RuPdSi4 (R-3m)

RuPdSi4 was built from RuNiSi4 (R-3m; itself made from CoSi2 by substitution) by replacing Ni by Pd.

PBE: plane-wave DFT (VASP), gave the structure
SevenNet-0: machine-learned potential, relaxed for itself

Computing times, on virtual CPUs of a shared server
Method | k-points | One run
PBE (VASP) | 10×10×10 | 2.6 min on 1 CPU
MS2 (VASP) | 10×10×10 | 7 min on 2 CPUs
SevenNet-0 | n/a | under 1 s on 1 CPU
One run is the wall time to compute the 6-atom cell from scratch, at fixed geometry with those k-points, plus any analysis of its bands, orbitals and charges, which differs between methods.

The density of states is a broadened average over interpolated bands, and can be 20% or more from the value at the Fermi level itself.

The crystal is trigonal (R-3m). Its primitive cell in extended XYZ format, in Å:
6
Lattice="2.0312 3.5181 0 -2.0312 3.5181 0 0 -2.3454 6.5912" pbc="T T T"
Si 0 0 2.434
Si 0 2.345 0.743
Si 0 2.345 5.848
Si 0 4.691 4.157
Pd 0 2.345 3.296
Ru 0 0 0

At 0 K, SevenNet-0 finds it unstable, with imaginary vibration at the zone centre (down to 36i cm⁻¹).

Property | Method and value
Formation energy (eV/atom) | PBE gives −0.271, SevenNet-0 gives −0.366
Volume per atom (Å³) | PBE gives 15.70, SevenNet-0 gives 15.57
Bulk modulus (GPa) | SevenNet-0 gives 133
Density of states at E_F (states/eV per atom) | PBE gives 0.36

It has no band gap in PBE, and the states at the Fermi level are mainly Ru d and Si p.